Relaxed structures: ZrTaSnS6

Sheets with different numbers of layers were taken from layered ZrTaSnS6, stacked as in the bulk. Each sheet stands free in vacuum, and its atoms and in-plane lattice relaxed.

A sheet of ZrTaSnS6 (Cm), 1 layer, relaxed in PBE+D3(BJ) (VASP):
9
Lattice="9.6389 -0.0059 0 -0.6499 3.4853 0 0 0 16.0089" pbc="T T F"
S 8.18 1.525 6.48
S 4.762 2.691 6.505
S 2.195 0.409 6.572
Zr 6.163 1.149 8.029
Ta 2.873 2.339 7.999
Sn 8.968 3.476 7.959
S 0.858 1.963 9.398
S 4.07 0.759 9.494
S 6.876 3.085 9.503

A sheet of ZrTaSnS6 (Cm), 2 layers, relaxed in PBE+D3(BJ) (VASP):
18
Lattice="9.6366 -0.0032 0 -0.6488 3.4792 0 0 0 21.7069" pbc="T T F"
S 8.172 1.524 6.462
S 4.755 2.687 6.488
S 2.19 0.408 6.556
Sn 8.961 3.471 7.935
Zr 6.153 1.147 8.016
Ta 2.868 2.335 7.988
S 0.855 1.96 9.379
S 4.064 0.758 9.479
S 6.873 3.082 9.482
S 1.996 0.372 12.214
S 4.743 2.685 12.216
S 8.406 1.568 12.276
Ta 0.105 0.02 13.684
Sn 6.189 1.154 13.69
Zr 2.73 2.309 13.759
S 7.075 3.119 15.108
S 4.096 0.764 15.231
S 0.629 1.917 15.2
